Tetragonal Mo6IrPt from first principles

The starting structure is that of Mo3Pt (Pm-3m), with half of the Pt replaced by Ir in one ordered arrangement.

Our DFT code relaxed the cell in r2SCAN, with our DFT code's soft PAW datasets, plane waves to 500 eV, Gaussian smearing of 0.1 eV. A copy was also relaxed with PBEsol (our DFT code).

Computing times, on virtual CPUs of a shared AMD EPYC server
Method | k-points | One run
r2SCAN (our DFT code) | 10×10×5 | 75 s on 1 CPU
PBEsol (our DFT code) | 10×10×5 | 45 s on 1 CPU
rMS-RPBEl (VASP) | 10×10×5 | not given
SCAN (VASP) | 10×10×5 | not given
HSE06 (our DFT code) | 8×8×4 | 72 s on 6 CPUs
HSEsol (our DFT code) | 8×8×4 | 78 s on 6 CPUs
One run is the wall time to compute the 8-atom cell from scratch, at fixed geometry with those k-points, plus any analysis of its bands, orbitals and charges, which differs between methods.

The resistivity is only the part that phonons cause in a perfect, ordered crystal, by the Boltzmann equation with harmonic phonons and no thermal expansion. In tests, half of 74 compounds measured 1.1 to 2 times r2SCAN's value, or 1.2 to 2.1 times PBEsol's, in part from their defects. A quarter measured more, carbides often several times as much, and a few about a third less than was computed. Spin-orbit coupling is left out, and can matter with Ir or Pt: in tests with Ta, W, Re, Ir and Pt, leaving it out put the resistivity 4 to 36% low. The mean over directions is the inverse of the mean conductivity, and is near a polycrystal's value.

The crystal is tetragonal (P4/mmm). Its primitive cell in POSCAR format:
Mo6IrPt
1.0
3.9464 0 0
0 3.9464 0
0 0 7.8653
Mo Ir Pt
6 1 1
Direct
0.5 0.5 0
0 0.5 0.2522
0.5 0 0.2522
0.5 0.5 0.5
0 0.5 0.7478
0.5 0 0.7478
0 0 0.5
0 0 0

Property | Method and value
Formation energy (eV/atom) | r2SCAN gives −0.037, PBEsol gives −0.061
Volume per atom (Å³) | r2SCAN gives 15.31, PBEsol gives 15.04
Resistivity from phonons at 300 K (mean over directions), in μΩ cm | r2SCAN gives 21.1, PBEsol gives 17.6
Bulk modulus (GPa) | PBEsol gives 294

It has no band gap in r2SCAN, and the states at the Fermi level are mainly Mo d. It has none in HSE06 or HSEsol either.

At 0 K, r2SCAN finds no imaginary vibration in a supercell of 144 atoms, though the machine-learned potential PET-MAD-S 1.6 finds it unstable, with imaginary vibration in a supercell of 32 atoms (down to 55i cm⁻¹).